Crystal record: V5W5Si6 (Cm)

The starting structure is Materials Project mp-1216495.

VASP relaxed the atoms and the lattice in PBE, with PBE PAW potentials (Si, V_pv, W_sv), a 520 eV cutoff, Gaussian smearing of 0.1 eV and 6×6×6 k-points along the computed cell's own vectors. The spins are collinear and spin–orbit coupling is left out, so no moment has an orbital part. An atom's moment is the part within a sphere round it, so the atoms' moments needn't add up to the cell's.

Computing times, on virtual CPUs of a shared Intel Xeon server
Method | k-points | Work | Runs | Total CPU time
PBE (VASP) | 6×6×6 | 1 cell of 16 atoms, relaxed | 4 | 4.2 h
A total includes any relaxation, mostly from another method's geometry, and further runs for band edges, spin states, other properties or references, whose cells and meshes can differ.

The PBE formation energy is against the pure elements, each relaxed by the same method, and has no fitted corrections. In a test on known compounds, such values lay typically 0.05 eV per atom from measured enthalpies, and over 0.18 in one case of ten. It doesn't show whether the crystal is stable against other compounds.

The crystal is monoclinic (Cm). Its 16-atom cell in extended XYZ format, in Å:
16
Lattice="0 -4.9507 0 -6.7065 2.4754 -0.0025 -0.0367 2.4754 -6.7206" pbc="T T T"
Si -6.679 1.228 -0.015
Si -6.679 -1.228 -0.015
Si -3.345 -2.475 -1.082
Si -3.437 2.475 -5.663
Si -5.646 0 -3.351
Si -1.098 0 -3.334
V -5.73 2.475 -4.727
V -1.018 -2.475 -1.993
V -2.009 0 -1.008
V -4.746 0 -5.695
V -4.7 0 -1.024
W -2.038 0 -5.716
W -1.034 -2.475 -4.719
W -5.707 2.475 -2.012
W -3.374 -1.237 -3.356
W -3.374 1.237 -3.356

Spin moments in μB, in the same order of atoms:
PBE: 0.00 0.00 0.00 0.00 0.00 0.00 0.00 0.00 0.00 0.00 0.00 0.00 0.00 0.00 0.00 0.00

Property | Method and value
Net spin moment of the 16-atom cell | PBE gives 0.00 μB
Formation energy | PBE gives −0.393 eV/atom
Volume | PBE gives 13.95 Å³ per atom

In PBE the state given has no atom with a moment of 0.1 μB or more, and no gap or one of under 0.1 eV. Its spins started with sizes of 2.5 μB on V. The crystal was first relaxed from a start with parallel spins, and two other patterns of signs were then tried at that geometry. Both ended with much the same moments as the first. An order that wasn't tried may lie lower. The relaxation kept the symmetry of the atoms and their starting spins. Any distortions of under 0.02 Å were then averaged out.